Relaxed structures: Ta3W2Ru

In Ta3W2Ru, every Ru atom was replaced by Co, Ni or Cu. Each began in the structure of Ta3W2Ru, and the atoms and the lattice relaxed within its symmetry.

Ta3W2Ru (P4/mmm), relaxed in SOGGA (VASP):
{"group": "P4/mmm", "cell": {"a": 3.181, "c": 9.565}, "sites": [["Ru", "1d", 0.5, 0.5, 0.5], ["Ta", "1a", 0, 0, 0], ["Ta", "2g", 0, 0, 0.3349], ["W", "2h", 0.5, 0.5, 0.1693]]}

Ta3W2Ru (P4/mmm), relaxed in r2SCAN+rVV10 (our DFT code):
{"group": "P4/mmm", "cell": {"a": 3.192, "c": 9.616}, "sites": [["Ru", "1d", 0.5, 0.5, 0.5], ["Ta", "1a", 0, 0, 0], ["Ta", "2g", 0, 0, 0.3345], ["W", "2h", 0.5, 0.5, 0.1693]]}

Ta3W2Ru (P4/mmm), relaxed in HSEsol (our DFT code):
{"group": "P4/mmm", "cell": {"a": 3.173, "c": 9.592}, "sites": [["Ru", "1d", 0.5, 0.5, 0.5], ["Ta", "1a", 0, 0, 0], ["Ta", "2g", 0, 0, 0.3345], ["W", "2h", 0.5, 0.5, 0.1694]]}

Ta3W2Ru (P4/mmm), relaxed in vdW-DF-C09 (SIESTA):
{"group": "P4/mmm", "cell": {"a": 3.19, "c": 9.592}, "sites": [["Ru", "1d", 0.5, 0.5, 0.5], ["Ta", "1a", 0, 0, 0], ["Ta", "2g", 0, 0, 0.3346], ["W", "2h", 0.5, 0.5, 0.1694]]}

Ta3W2Co (P4/mmm), relaxed in SOGGA (VASP):
{"group": "P4/mmm", "cell": {"a": 3.173, "c": 9.314}, "sites": [["Co", "1d", 0.5, 0.5, 0.5], ["Ta", "1a", 0, 0, 0], ["Ta", "2g", 0, 0, 0.3429], ["W", "2h", 0.5, 0.5, 0.1743]]}

Ta3W2Co (P4/mmm), relaxed in r2SCAN+rVV10 (our DFT code):
{"group": "P4/mmm", "cell": {"a": 3.184, "c": 9.364}, "sites": [["Co", "1d", 0.5, 0.5, 0.5], ["Ta", "1a", 0, 0, 0], ["Ta", "2g", 0, 0, 0.3424], ["W", "2h", 0.5, 0.5, 0.1744]]}

Ta3W2Ni (P4/mmm), relaxed in PBEsol (our DFT code):
{"group": "P4/mmm", "cell": {"a": 3.203, "c": 9.23}, "sites": [["Ni", "1d", 0.5, 0.5, 0.5], ["Ta", "1a", 0, 0, 0], ["Ta", "2g", 0, 0, 0.3419], ["W", "2h", 0.5, 0.5, 0.1755]]}

Ta3W2Ni (P4/mmm), relaxed in SOGGA (VASP):
{"group": "P4/mmm", "cell": {"a": 3.197, "c": 9.223}, "sites": [["Ni", "1d", 0.5, 0.5, 0.5], ["Ta", "1a", 0, 0, 0], ["Ta", "2g", 0, 0, 0.3422], ["W", "2h", 0.5, 0.5, 0.1754]]}

Ta3W2Ni (P4/mmm), relaxed in r2SCAN+rVV10 (our DFT code):
{"group": "P4/mmm", "cell": {"a": 3.209, "c": 9.263}, "sites": [["Ni", "1d", 0.5, 0.5, 0.5], ["Ta", "1a", 0, 0, 0], ["Ta", "2g", 0, 0, 0.3418], ["W", "2h", 0.5, 0.5, 0.1755]]}

Ta3W2Ni (P4/mmm), relaxed in HSE06 (our DFT code):
{"group": "P4/mmm", "cell": {"a": 3.222, "c": 9.271}, "sites": [["Ni", "1d", 0.5, 0.5, 0.5], ["Ta", "1a", 0, 0, 0], ["Ta", "2g", 0, 0, 0.3397], ["W", "2h", 0.5, 0.5, 0.1762]]}

Ta3W2Cu (P4/mmm), relaxed in PBEsol (our DFT code):
{"group": "P4/mmm", "cell": {"a": 3.227, "c": 9.197}, "sites": [["Cu", "1d", 0.5, 0.5, 0.5], ["Ta", "1a", 0, 0, 0], ["Ta", "2g", 0, 0, 0.34], ["W", "2h", 0.5, 0.5, 0.1756]]}

Ta3W2Cu (P4/mmm), relaxed in SOGGA (VASP):
{"group": "P4/mmm", "cell": {"a": 3.221, "c": 9.193}, "sites": [["Cu", "1d", 0.5, 0.5, 0.5], ["Ta", "1a", 0, 0, 0], ["Ta", "2g", 0, 0, 0.3402], ["W", "2h", 0.5, 0.5, 0.1754]]}

Ta3W2Cu (P4/mmm), relaxed in r2SCAN+rVV10 (our DFT code):
{"group": "P4/mmm", "cell": {"a": 3.232, "c": 9.244}, "sites": [["Cu", "1d", 0.5, 0.5, 0.5], ["Ta", "1a", 0, 0, 0], ["Ta", "2g", 0, 0, 0.3396], ["W", "2h", 0.5, 0.5, 0.1754]]}

Ta3W2Cu (P4/mmm), relaxed in HSE06 (our DFT code):
{"group": "P4/mmm", "cell": {"a": 3.243, "c": 9.312}, "sites": [["Cu", "1d", 0.5, 0.5, 0.5], ["Ta", "1a", 0, 0, 0], ["Ta", "2g", 0, 0, 0.3357], ["W", "2h", 0.5, 0.5, 0.175]]}

Ta3W2Cu (P4/mmm), relaxed in HSEsol (our DFT code):
{"group": "P4/mmm", "cell": {"a": 3.221, "c": 9.232}, "sites": [["Cu", "1d", 0.5, 0.5, 0.5], ["Ta", "1a", 0, 0, 0], ["Ta", "2g", 0, 0, 0.3368], ["W", "2h", 0.5, 0.5, 0.1753]]}

Ta3W2Cu (P4/mmm), relaxed in vdW-DF-C09 (SIESTA):
{"group": "P4/mmm", "cell": {"a": 3.228, "c": 9.197}, "sites": [["Cu", "1d", 0.5, 0.5, 0.5], ["Ta", "1a", 0, 0, 0], ["Ta", "2g", 0, 0, 0.3409], ["W", "2h", 0.5, 0.5, 0.1758]]}
